Relaxed structures: MgAl2SnO6

Hydrostatic pressure was applied to MgAl2SnO6. The atoms and the lattice relaxed at each pressure.

MgAl2SnO6 (R32), unstable to distortion according to a learned potential, relaxed in SCAN (VASP):
{"group": "R32", "cell": {"a": 5.077, "c": 12.681}, "sites": [["Al", "6c", 0, 0, 0.2552], ["Mg", "3a", 0, 0, 0], ["O", "9d", 0, 0.3888, 0], ["O", "9e", 0, 0.6127, 0.5], ["Sn", "3b", 0, 0, 0.5]]}

MgAl2SnO6 (R32), at 4 GPa, relaxed in r2SCAN (our DFT code):
{"group": "R32", "cell": {"a": 5.062, "c": 12.615}, "sites": [["Al", "6c", 0, 0, 0.255], ["Mg", "3a", 0, 0, 0], ["O", "9d", 0, 0.3892, 0], ["O", "9e", 0, 0.6121, 0.5], ["Sn", "3b", 0, 0, 0.5]]}

MgAl2SnO6 (R32), at 4 GPa, relaxed in PBEsol (our DFT code):
{"group": "R32", "cell": {"a": 5.075, "c": 12.605}, "sites": [["Al", "6c", 0, 0, 0.2551], ["Mg", "3a", 0, 0, 0], ["O", "9d", 0, 0.3892, 0], ["O", "9e", 0, 0.6112, 0.5], ["Sn", "3b", 0, 0, 0.5]]}

MgAl2SnO6 (R32), at 4 GPa, relaxed in SCAN (VASP):
{"group": "R32", "cell": {"a": 5.051, "c": 12.568}, "sites": [["Al", "6c", 0, 0, 0.2548], ["Mg", "3a", 0, 0, 0], ["O", "9d", 0, 0.389, 0], ["O", "9e", 0, 0.6116, 0.5], ["Sn", "3b", 0, 0, 0.5]]}

MgAl2SnO6 (R32), at 8 GPa, relaxed in r2SCAN (our DFT code):
{"group": "R32", "cell": {"a": 5.039, "c": 12.504}, "sites": [["Al", "6c", 0, 0, 0.2547], ["Mg", "3a", 0, 0, 0], ["O", "9d", 0, 0.3893, 0], ["O", "9e", 0, 0.6112, 0.5], ["Sn", "3b", 0, 0, 0.5]]}

MgAl2SnO6 (R32), at 8 GPa, relaxed in PBEsol (our DFT code):
{"group": "R32", "cell": {"a": 5.05, "c": 12.49}, "sites": [["Al", "6c", 0, 0, 0.2547], ["Mg", "3a", 0, 0, 0], ["O", "9d", 0, 0.3893, 0], ["O", "9e", 0, 0.6103, 0.5], ["Sn", "3b", 0, 0, 0.5]]}

MgAl2SnO6 (R32), at 8 GPa, relaxed in SCAN (VASP):
{"group": "R32", "cell": {"a": 5.028, "c": 12.46}, "sites": [["Al", "6c", 0, 0, 0.2545], ["Mg", "3a", 0, 0, 0], ["O", "9d", 0, 0.3891, 0], ["O", "9e", 0, 0.6108, 0.5], ["Sn", "3b", 0, 0, 0.5]]}

MgAl2SnO6 (R32), at 12 GPa, relaxed in r2SCAN (our DFT code):
{"group": "R32", "cell": {"a": 5.016, "c": 12.402}, "sites": [["Al", "6c", 0, 0, 0.2544], ["Mg", "3a", 0, 0, 0], ["O", "9d", 0, 0.3895, 0], ["O", "9e", 0, 0.6103, 0.5], ["Sn", "3b", 0, 0, 0.5]]}

MgAl2SnO6 (R32), at 12 GPa, relaxed in PBEsol (our DFT code):
{"group": "R32", "cell": {"a": 5.026, "c": 12.385}, "sites": [["Al", "6c", 0, 0, 0.2545], ["Mg", "3a", 0, 0, 0], ["O", "9d", 0, 0.3895, 0], ["O", "9e", 0, 0.6095, 0.5], ["Sn", "3b", 0, 0, 0.5]]}

MgAl2SnO6 (R32), at 12 GPa, relaxed in SCAN (VASP):
{"group": "R32", "cell": {"a": 5.006, "c": 12.36}, "sites": [["Al", "6c", 0, 0, 0.2542], ["Mg", "3a", 0, 0, 0], ["O", "9d", 0, 0.3893, 0], ["O", "9e", 0, 0.61, 0.5], ["Sn", "3b", 0, 0, 0.5]]}
